Relaxed structures: SnO

In SnO, a fraction x of the Sn atoms was replaced by Ge. Every composition used one cell of 8 atoms with 4 of these sites, and the atoms and the lattice relaxed.

Sn3GeO4 (I4mm), relaxed in r2SCAN+rVV10 (our DFT code):
{"group": "I4mm", "cell": {"a": 5.275, "c": 9.387}, "sites": [["Ge", "2a", 0, 0, 0.8549], ["O", "8c", 0.2452, 0.2452, 0.753], ["Sn", "2a", 0, 0, 0.3775], ["Sn", "4b", 0, 0.5, 0.1278]]}

SnGeO2 (P4mm), relaxed in LDA (VASP):
{"group": "P4mm", "cell": {"a": 3.658, "c": 4.428}, "sites": [["Ge", "1a", 0, 0, 0.7663], ["O", "2c", 0, 0.5, 0.987], ["Sn", "1b", 0.5, 0.5, 0.2596]]}

SnGe3O4 (I4mm), unstable to distortion according to a learned potential, relaxed in r2SCAN+rVV10 (our DFT code):
{"group": "I4mm", "cell": {"a": 5.102, "c": 8.964}, "sites": [["Ge", "2a", 0, 0, 0.3583], ["Ge", "4b", 0, 0.5, 0.135], ["O", "8c", 0.2459, 0.2459, 0.2466], ["Sn", "2a", 0, 0, 0.8852]]}

GeO (P4/nmm), relaxed in LDA (VASP):
{"group": "P4/nmm", "origin": 2, "cell": {"a": 3.547, "c": 4.203}, "sites": [["Ge", "2c", 0.25, 0.25, 0.7539], ["O", "2a", 0.25, 0.75, 0]]}
